Relaxed structures: RbLi2BiBr3Cl3

Biaxial strain was applied to RbLi2BiBr3Cl3 in the (100) plane. Positive strain is tensile. Indices refer to the conventional cell of the ordered crystal (P1). The atoms and the rest of the lattice relaxed, so that the only stress is the imposed one.

RbLi2BiBr3Cl3 (P1), relaxed in LDA (SIESTA):
10
Lattice="-0.0035 3.5681 -5.5559 2.4729 -2.5435 -5.5516 -6.2168 -6.1061 0.0102" pbc="T T T"
Br 0.447 -2.245 -7.985
Cl -3.13 -2.534 -6.678
Li -1.104 -3.975 -6.523
Cl -1.597 0.665 -6.016
Rb -6.029 -2.928 -5.51
Br -2.575 -5.767 -5.119
Li -2.726 -1.085 -4.666
Br -0.437 -2.43 -4.315
Cl -4.029 -2.595 -3.113
Bi -1.902 -4.294 -2.781

RbLi2BiBr3Cl3 (P1), -1% biaxial strain in the (100) plane, relaxed in r2SCAN (our DFT code):
10
Lattice="-0.0189 3.6282 -5.7714 2.5051 -2.6215 -5.7826 -6.3183 -6.2366 -0.0238" pbc="T T T"
Br 0.408 -2.283 -8.325
Cl -3.164 -2.56 -6.971
Li -1.219 -4.15 -6.86
Cl -1.656 0.645 -6.351
Rb -6.142 -3.004 -5.755
Br -2.623 -5.878 -5.252
Li -2.715 -1.108 -4.874
Br -0.465 -2.537 -4.458
Cl -4.07 -2.693 -3.257
Bi -1.926 -4.391 -2.905

RbLi2BiBr3Cl3 (P1), -1% biaxial strain in the (100) plane, relaxed in PBEsol (our DFT code):
10
Lattice="-0.0199 3.5858 -5.7018 2.4778 -2.588 -5.7104 -6.2836 -6.1735 -0.0307" pbc="T T T"
Br 0.394 -2.285 -8.227
Cl -3.168 -2.545 -6.885
Li -1.186 -4.074 -6.757
Cl -1.637 0.642 -6.263
Rb -6.118 -2.961 -5.685
Br -2.597 -5.823 -5.208
Li -2.731 -1.103 -4.817
Br -0.481 -2.513 -4.442
Cl -4.056 -2.662 -3.222
Bi -1.928 -4.346 -2.869

RbLi2BiBr3Cl3 (P1), -1% biaxial strain in the (100) plane, relaxed in LDA (SIESTA):
10
Lattice="-0.0121 3.5203 -5.5897 2.438 -2.5296 -5.5944 -6.1564 -6.0466 -0.0133" pbc="T T T"
Br 0.465 -2.237 -8.062
Cl -3.119 -2.529 -6.738
Li -1.1 -3.949 -6.579
Cl -1.589 0.636 -6.076
Rb -5.971 -2.932 -5.548
Br -2.586 -5.715 -5.159
Li -2.717 -1.083 -4.709
Br -0.434 -2.404 -4.374
Cl -4.014 -2.566 -3.134
Bi -1.885 -4.259 -2.819

RbLi2BiBr3Cl3 (P1), -0.5% biaxial strain in the (100) plane, relaxed in r2SCAN (our DFT code):
10
Lattice="-0.0119 3.654 -5.7537 2.5247 -2.6276 -5.7603 -6.3508 -6.2689 -0.0091" pbc="T T T"
Br 0.4 -2.289 -8.283
Cl -3.169 -2.56 -6.941
Li -1.217 -4.158 -6.829
Cl -1.656 0.656 -6.317
Rb -6.17 -3.004 -5.733
Br -2.621 -5.9 -5.232
Li -2.719 -1.111 -4.849
Br -0.464 -2.553 -4.427
Cl -4.076 -2.706 -3.244
Bi -1.935 -4.409 -2.884

RbLi2BiBr3Cl3 (P1), -0.5% biaxial strain in the (100) plane, relaxed in PBEsol (our DFT code):
10
Lattice="-0.0113 3.612 -5.6855 2.4988 -2.5932 -5.6895 -6.3159 -6.2054 -0.0137" pbc="T T T"
Br 0.389 -2.289 -8.187
Cl -3.171 -2.545 -6.855
Li -1.184 -4.085 -6.727
Cl -1.637 0.655 -6.229
Rb -6.144 -2.959 -5.663
Br -2.591 -5.846 -5.188
Li -2.733 -1.101 -4.792
Br -0.48 -2.528 -4.41
Cl -4.062 -2.676 -3.208
Bi -1.936 -4.364 -2.848

RbLi2BiBr3Cl3 (P1), -0.5% biaxial strain in the (100) plane, relaxed in LDA (SIESTA):
10
Lattice="-0.0074 3.5444 -5.5724 2.4549 -2.5364 -5.5728 -6.1881 -6.0779 -0.0023" pbc="T T T"
Br 0.455 -2.241 -8.023
Cl -3.125 -2.532 -6.707
Li -1.104 -3.963 -6.551
Cl -1.593 0.65 -6.046
Rb -6.001 -2.932 -5.529
Br -2.581 -5.742 -5.14
Li -2.721 -1.085 -4.689
Br -0.436 -2.418 -4.344
Cl -4.023 -2.581 -3.123
Bi -1.895 -4.277 -2.8

RbLi2BiBr3Cl3 (P1), +0.5% biaxial strain in the (100) plane, relaxed in r2SCAN (our DFT code):
10
Lattice="0.0021 3.7055 -5.7204 2.5642 -2.6392 -5.7171 -6.4147 -6.3319 0.0231" pbc="T T T"
Br 0.388 -2.299 -8.203
Cl -3.181 -2.557 -6.881
Li -1.214 -4.175 -6.764
Cl -1.656 0.678 -6.249
Rb -6.222 -3.003 -5.685
Br -2.616 -5.943 -5.192
Li -2.728 -1.114 -4.798
Br -0.465 -2.586 -4.372
Cl -4.086 -2.729 -3.217
Bi -1.951 -4.446 -2.843

RbLi2BiBr3Cl3 (P1), +0.5% biaxial strain in the (100) plane, relaxed in PBEsol (our DFT code):
10
Lattice="0.0016 3.6607 -5.6523 2.537 -2.6069 -5.6485 -6.3794 -6.2678 0.0144" pbc="T T T"
Br 0.377 -2.299 -8.11
Cl -3.182 -2.545 -6.799
Li -1.183 -4.109 -6.667
Cl -1.641 0.677 -6.165
Rb -6.197 -2.963 -5.616
Br -2.586 -5.893 -5.15
Li -2.744 -1.106 -4.745
Br -0.481 -2.559 -4.356
Cl -4.073 -2.702 -3.184
Bi -1.952 -4.401 -2.81

RbLi2BiBr3Cl3 (P1), +0.5% biaxial strain in the (100) plane, relaxed in LDA (SIESTA):
10
Lattice="0.0019 3.5917 -5.5396 2.489 -2.5502 -5.5311 -6.2503 -6.139 0.0213" pbc="T T T"
Br 0.438 -2.251 -7.948
Cl -3.139 -2.538 -6.652
Li -1.106 -3.989 -6.496
Cl -1.603 0.678 -5.986
Rb -6.059 -2.932 -5.489
Br -2.573 -5.793 -5.101
Li -2.734 -1.089 -4.644
Br -0.441 -2.446 -4.289
Cl -4.036 -2.608 -3.104
Bi -1.912 -4.314 -2.763

RbLi2BiBr3Cl3 (P1), +1% biaxial strain in the (100) plane, relaxed in r2SCAN (our DFT code):
10
Lattice="0.0096 3.7312 -5.705 2.5845 -2.6451 -5.697 -6.4466 -6.3634 0.04" pbc="T T T"
Br 0.383 -2.303 -8.164
Cl -3.186 -2.555 -6.853
Li -1.213 -4.184 -6.732
Cl -1.655 0.688 -6.216
Rb -6.247 -3.005 -5.659
Br -2.614 -5.964 -5.173
Li -2.731 -1.116 -4.774
Br -0.465 -2.603 -4.344
Cl -4.09 -2.74 -3.203
Bi -1.959 -4.464 -2.822

RbLi2BiBr3Cl3 (P1), +1% biaxial strain in the (100) plane, relaxed in PBEsol (our DFT code):
10
Lattice="0.0092 3.6854 -5.6369 2.5571 -2.6133 -5.6293 -6.4111 -6.299 0.0302" pbc="T T T"
Br 0.373 -2.303 -8.072
Cl -3.187 -2.545 -6.772
Li -1.182 -4.12 -6.637
Cl -1.642 0.687 -6.134
Rb -6.221 -2.965 -5.59
Br -2.583 -5.915 -5.131
Li -2.748 -1.107 -4.722
Br -0.482 -2.576 -4.33
Cl -4.077 -2.714 -3.171
Bi -1.959 -4.42 -2.791

RbLi2BiBr3Cl3 (P1), +1% biaxial strain in the (100) plane, relaxed in LDA (SIESTA):
10
Lattice="0.0071 3.6153 -5.5241 2.5065 -2.5572 -5.5116 -6.2814 -6.1696 0.0336" pbc="T T T"
Br 0.431 -2.255 -7.911
Cl -3.146 -2.541 -6.626
Li -1.108 -4.003 -6.469
Cl -1.608 0.691 -5.958
Rb -6.086 -2.933 -5.47
Br -2.569 -5.819 -5.082
Li -2.74 -1.09 -4.622
Br -0.444 -2.461 -4.262
Cl -4.042 -2.621 -3.094
Bi -1.921 -4.333 -2.745

RbLi2BiBr3Cl3 (P1), +1% biaxial strain in the (100) plane, other dimensions held, relaxed in r2SCAN (our DFT code):
10
Lattice="-0.0054 3.7162 -5.7361 2.5695 -2.6601 -5.738 -6.4466 -6.3634 0.0063" pbc="T T T"
Br 0.364 -2.326 -8.236
Cl -3.202 -2.572 -6.907
Li -1.233 -4.208 -6.803
Cl -1.672 0.673 -6.284
Rb -6.265 -3.017 -5.712
Br -2.62 -5.975 -5.21
Li -2.745 -1.125 -4.823
Br -0.482 -2.615 -4.396
Cl -4.102 -2.752 -3.238
Bi -1.964 -4.471 -2.859

RbLi2BiBr3Cl3 (P1), +1% biaxial strain in the (100) plane, other dimensions held, relaxed in PBEsol (our DFT code):
10
Lattice="-0.005 3.6726 -5.6687 2.5429 -2.6262 -5.6689 -6.4111 -6.299 -0.0001" pbc="T T T"
Br 0.354 -2.323 -8.142
Cl -3.201 -2.557 -6.824
Li -1.201 -4.14 -6.703
Cl -1.659 0.674 -6.199
Rb -6.238 -2.976 -5.644
Br -2.59 -5.925 -5.165
Li -2.76 -1.116 -4.767
Br -0.497 -2.586 -4.379
Cl -4.087 -2.724 -3.205
Bi -1.965 -4.426 -2.825

RbLi2BiBr3Cl3 (P1), +1% biaxial strain in the (100) plane, other dimensions held, relaxed in LDA (SIESTA):
10
Lattice="-0.0019 3.6052 -5.5579 2.4976 -2.5673 -5.5525 -6.2814 -6.1696 0.0123" pbc="T T T"
Br 0.419 -2.274 -7.98
Cl -3.156 -2.547 -6.675
Li -1.123 -4.019 -6.529
Cl -1.616 0.68 -6.019
Rb -6.097 -2.939 -5.516
Br -2.572 -5.824 -5.114
Li -2.745 -1.096 -4.664
Br -0.456 -2.474 -4.312
Cl -4.049 -2.629 -3.125
Bi -1.923 -4.337 -2.774
